Relaxed structures: Sn3PbSe4

In Sn3PbSe4, every Se atom was replaced by S or Te. Each began in the structure of Sn3PbSe4, and the atoms and the lattice relaxed within its symmetry.

Sn3PbS4 (Pm-3m), held on the lattice of Sn3PbSe4, relaxed in PBEsol (VASP):
{"group": "Pm-3m", "cell": {"a": 5.985}, "sites": [["Pb", "1b", 0.5, 0.5, 0.5], ["S", "1a", 0, 0, 0], ["S", "3c", 0, 0.5, 0.5], ["Sn", "3d", 0, 0, 0.5]]}
